Relaxed structures: Cu8Ga

A uniaxial stress strained Cu8Ga along [001]. Positive strain is tensile. The atoms and the rest of the lattice relaxed, so that the only stress is the imposed one.

Cu8Ga (I4/mmm), -1% uniaxial strain along [001], relaxed in r2SCAN (VASP):
{"group": "I4/mmm", "cell": {"a": 7.664, "c": 3.611}, "sites": [["Cu", "8h", 0.1682, 0.1682, 0.5], ["Cu", "8i", 0, 0.3352, 0], ["Ga", "2a", 0, 0, 0]]}

Cu8Ga (I4/mmm), -1% uniaxial strain along [001], relaxed in PBEsol (VASP):
{"group": "I4/mmm", "cell": {"a": 7.643, "c": 3.591}, "sites": [["Cu", "8h", 0.1682, 0.1682, 0.5], ["Cu", "8i", 0, 0.3351, 0], ["Ga", "2a", 0, 0, 0]]}

Cu8Ga (I4/mmm), +1% uniaxial strain along [001], relaxed in r2SCAN (VASP):
{"group": "I4/mmm", "cell": {"a": 7.597, "c": 3.684}, "sites": [["Cu", "8h", 0.1681, 0.1681, 0.5], ["Cu", "8i", 0, 0.3352, 0], ["Ga", "2a", 0, 0, 0]]}

Cu8Ga (I4/mmm), +1% uniaxial strain along [001], relaxed in PBEsol (VASP):
{"group": "I4/mmm", "cell": {"a": 7.578, "c": 3.663}, "sites": [["Cu", "8h", 0.1682, 0.1682, 0.5], ["Cu", "8i", 0, 0.3351, 0], ["Ga", "2a", 0, 0, 0]]}

Cu8Ga (I4/mmm), +2% uniaxial strain along [001], relaxed in r2SCAN (VASP):
{"group": "I4/mmm", "cell": {"a": 7.565, "c": 3.72}, "sites": [["Cu", "8h", 0.1681, 0.1681, 0.5], ["Cu", "8i", 0, 0.3352, 0], ["Ga", "2a", 0, 0, 0]]}

Cu8Ga (I4/mmm), +2% uniaxial strain along [001], relaxed in PBEsol (VASP):
{"group": "I4/mmm", "cell": {"a": 7.547, "c": 3.7}, "sites": [["Cu", "8h", 0.1681, 0.1681, 0.5], ["Cu", "8i", 0, 0.3351, 0], ["Ga", "2a", 0, 0, 0]]}

Cu8Ga (I4/mmm), +2% uniaxial strain along [001], other dimensions held, relaxed in r2SCAN (VASP):
{"group": "I4/mmm", "cell": {"a": 7.629, "c": 3.72}, "sites": [["Cu", "8h", 0.1682, 0.1682, 0.5], ["Cu", "8i", 0, 0.3353, 0], ["Ga", "2a", 0, 0, 0]]}

Cu8Ga (I4/mmm), +2% uniaxial strain along [001], other dimensions held, relaxed in PBEsol (VASP):
{"group": "I4/mmm", "cell": {"a": 7.609, "c": 3.7}, "sites": [["Cu", "8h", 0.1682, 0.1682, 0.5], ["Cu", "8i", 0, 0.3352, 0], ["Ga", "2a", 0, 0, 0]]}
